Relaxed structures: Bi2Se3

In Bi2Se3, one Se atom in 21 (6-fold site) was replaced by S, Cl or Te. All runs used one cell of 35 atoms, in which the atoms and the lattice relaxed.

Bi2Se3 (R-3m), relaxed in r2SCAN+D3(BJ):
{"group": "R-3m", "cell": {"a": 4.143, "c": 29.297}, "sites": [["Bi", "6c", 0, 0, 0.3993], ["Se", "3a", 0, 0, 0], ["Se", "6c", 0, 0, 0.2144]]}

Bi2Se3 (R-3m), relaxed in rVV10:
{"group": "R-3m", "cell": {"a": 4.232, "c": 28.994}, "sites": [["Bi", "6c", 0, 0, 0.401], ["Se", "3a", 0, 0, 0], ["Se", "6c", 0, 0, 0.2111]]}

Bi2Se3 (R-3m), relaxed in r2SCAN+D3(BJ)-ATM:
{"group": "R-3m", "cell": {"a": 4.147, "c": 29.456}, "sites": [["Bi", "6c", 0, 0, 0.399], ["Se", "3a", 0, 0, 0], ["Se", "6c", 0, 0, 0.215]]}

Bi2Se3 (R-3m), relaxed in HSE06+D3(BJ):
{"group": "R-3m", "cell": {"a": 4.089, "c": 28.271}, "sites": [["Bi", "6c", 0, 0, 0.4007], ["Se", "3a", 0, 0, 0], ["Se", "6c", 0, 0, 0.2112]]}

S substituting for Se (6-fold site) in Bi2Se3 (R-3m), 1 in 21, relaxed in r2SCAN+D3(BJ):
{"group": "R-3", "cell": {"a": 10.942, "c": 29.228}, "sites": [["Bi", "6c", 0, 0, 0.3995], ["Bi", "18f", 0.0469, 0.235, 0.0646], ["Bi", "18f", 0.0486, 0.2384, 0.267], ["S", "3a", 0, 0, 0], ["Se", "6c", 0, 0, 0.214], ["Se", "18f", 0.0437, 0.2385, 0.4519], ["Se", "18f", 0.0473, 0.2374, 0.8813], ["Se", "18f", 0.0475, 0.2374, 0.6666]]}

S substituting for Se (6-fold site) in Bi2Se3 (R-3m), 1 in 21, relaxed in rVV10:
{"group": "R-3", "cell": {"a": 11.176, "c": 28.946}, "sites": [["Bi", "6c", 0, 0, 0.4012], ["Bi", "18f", 0.0469, 0.8121, 0.0662], ["Bi", "18f", 0.0487, 0.8102, 0.2654], ["S", "3a", 0, 0, 0], ["Se", "6c", 0, 0, 0.2107], ["Se", "18f", 0.0436, 0.8052, 0.4552], ["Se", "18f", 0.0473, 0.8099, 0.8781], ["Se", "18f", 0.0475, 0.8101, 0.6667]]}

S substituting for Se (6-fold site) in Bi2Se3 (R-3m), 1 in 21, relaxed in r2SCAN+D3(BJ)-ATM:
{"group": "R-3", "cell": {"a": 10.954, "c": 29.404}, "sites": [["Bi", "6c", 0, 0, 0.3992], ["Bi", "18f", 0.0469, 0.812, 0.0643], ["Bi", "18f", 0.0486, 0.8101, 0.2674], ["S", "3a", 0, 0, 0], ["Se", "6c", 0, 0, 0.2146], ["Se", "18f", 0.0438, 0.8052, 0.4512], ["Se", "18f", 0.0472, 0.8099, 0.882], ["Se", "18f", 0.0474, 0.8101, 0.6666]]}

S substituting for Se (6-fold site) in Bi2Se3 (R-3m), 1 in 21, relaxed in HSE06+D3(BJ):
{"group": "R-3", "cell": {"a": 10.804, "c": 28.209}, "sites": [["Bi", "6c", 0, 0, 0.401], ["Bi", "18f", 0.0469, 0.8121, 0.066], ["Bi", "18f", 0.0486, 0.8102, 0.2656], ["S", "3a", 0, 0, 0], ["Se", "6c", 0, 0, 0.2107], ["Se", "18f", 0.0435, 0.8051, 0.4551], ["Se", "18f", 0.0474, 0.8099, 0.8781], ["Se", "18f", 0.0474, 0.8102, 0.6667]]}

Cl substituting for Se (6-fold site) in Bi2Se3 (R-3m), 1 in 21, relaxed in r2SCAN+D3(BJ):
{"group": "R-3", "cell": {"a": 11.065, "c": 28.958}, "sites": [["Bi", "6c", 0, 0, 0.397], ["Bi", "18f", 0.046, 0.2362, 0.2681], ["Bi", "18f", 0.049, 0.2426, 0.0685], ["Cl", "3a", 0, 0, 0], ["Se", "6c", 0, 0, 0.2152], ["Se", "18f", 0.0456, 0.2376, 0.4516], ["Se", "18f", 0.0478, 0.2392, 0.8809], ["Se", "18f", 0.0482, 0.2381, 0.6668]]}

Cl substituting for Se (6-fold site) in Bi2Se3 (R-3m), 1 in 21, relaxed in rVV10:
{"group": "R-3", "cell": {"a": 11.292, "c": 28.681}, "sites": [["Bi", "6c", 0, 0, 0.3989], ["Bi", "18f", 0.046, 0.8097, 0.2663], ["Bi", "18f", 0.049, 0.8065, 0.0697], ["Cl", "3a", 0, 0, 0], ["Se", "6c", 0, 0, 0.2117], ["Se", "18f", 0.0453, 0.8077, 0.455], ["Se", "18f", 0.0478, 0.8091, 0.8778], ["Se", "18f", 0.0483, 0.81, 0.6668]]}

Cl substituting for Se (6-fold site) in Bi2Se3 (R-3m), 1 in 21, relaxed in r2SCAN+D3(BJ)-ATM:
{"group": "R-3", "cell": {"a": 11.076, "c": 29.121}, "sites": [["Bi", "6c", 0, 0, 0.3967], ["Bi", "18f", 0.046, 0.2362, 0.2684], ["Bi", "18f", 0.049, 0.2427, 0.0682], ["Cl", "3a", 0, 0, 0], ["Se", "6c", 0, 0, 0.2158], ["Se", "18f", 0.0455, 0.2376, 0.451], ["Se", "18f", 0.0478, 0.2392, 0.8815], ["Se", "18f", 0.0482, 0.238, 0.6668]]}

Cl substituting for Se (6-fold site) in Bi2Se3 (R-3m), 1 in 21, relaxed in HSE06+D3(BJ):
{"group": "R-3", "cell": {"a": 10.927, "c": 27.912}, "sites": [["Bi", "6c", 0, 0, 0.3985], ["Bi", "18f", 0.046, 0.2363, 0.2665], ["Bi", "18f", 0.0489, 0.2424, 0.0697], ["Cl", "3a", 0, 0, 0], ["Se", "6c", 0, 0, 0.2118], ["Se", "18f", 0.0453, 0.2374, 0.4549], ["Se", "18f", 0.0478, 0.239, 0.8776], ["Se", "18f", 0.0482, 0.2382, 0.6668]]}

Te substituting for Se (6-fold site) in Bi2Se3 (R-3m), 1 in 21, relaxed in r2SCAN+D3(BJ):
{"group": "R-3", "cell": {"a": 10.996, "c": 29.363}, "sites": [["Bi", "6c", 0, 0, 0.3991], ["Bi", "18f", 0.046, 0.8086, 0.2679], ["Bi", "18f", 0.0487, 0.8054, 0.0684], ["Se", "6c", 0, 0, 0.2152], ["Se", "18f", 0.0476, 0.8083, 0.6668], ["Se", "18f", 0.0484, 0.8093, 0.8807], ["Se", "18f", 0.0548, 0.8173, 0.4529], ["Te", "3a", 0, 0, 0]]}

Te substituting for Se (6-fold site) in Bi2Se3 (R-3m), 1 in 21, relaxed in rVV10:
{"group": "R-3", "cell": {"a": 11.234, "c": 29.069}, "sites": [["Bi", "6c", 0, 0, 0.4006], ["Bi", "18f", 0.046, 0.2375, 0.2662], ["Bi", "18f", 0.0487, 0.2433, 0.0701], ["Se", "6c", 0, 0, 0.2118], ["Se", "18f", 0.0476, 0.2391, 0.6667], ["Se", "18f", 0.0482, 0.239, 0.8773], ["Se", "18f", 0.0544, 0.2376, 0.4561], ["Te", "3a", 0, 0, 0]]}

Te substituting for Se (6-fold site) in Bi2Se3 (R-3m), 1 in 21, relaxed in r2SCAN+D3(BJ)-ATM:
{"group": "R-3", "cell": {"a": 11.008, "c": 29.535}, "sites": [["Bi", "6c", 0, 0, 0.3988], ["Bi", "18f", 0.046, 0.2375, 0.2682], ["Bi", "18f", 0.0487, 0.2433, 0.0681], ["Se", "6c", 0, 0, 0.2159], ["Se", "18f", 0.0476, 0.2393, 0.6668], ["Se", "18f", 0.0484, 0.2392, 0.8813], ["Se", "18f", 0.0547, 0.2374, 0.4522], ["Te", "3a", 0, 0, 0]]}

Te substituting for Se (6-fold site) in Bi2Se3 (R-3m), 1 in 21, relaxed in HSE06+D3(BJ):
{"group": "R-3", "cell": {"a": 10.852, "c": 28.349}, "sites": [["Bi", "6c", 0, 0, 0.4004], ["Bi", "18f", 0.0459, 0.2374, 0.2665], ["Bi", "18f", 0.0488, 0.2436, 0.0698], ["Se", "6c", 0, 0, 0.2119], ["Se", "18f", 0.0478, 0.2395, 0.6667], ["Se", "18f", 0.0482, 0.2389, 0.8775], ["Se", "18f", 0.055, 0.2375, 0.4561], ["Te", "3a", 0, 0, 0]]}
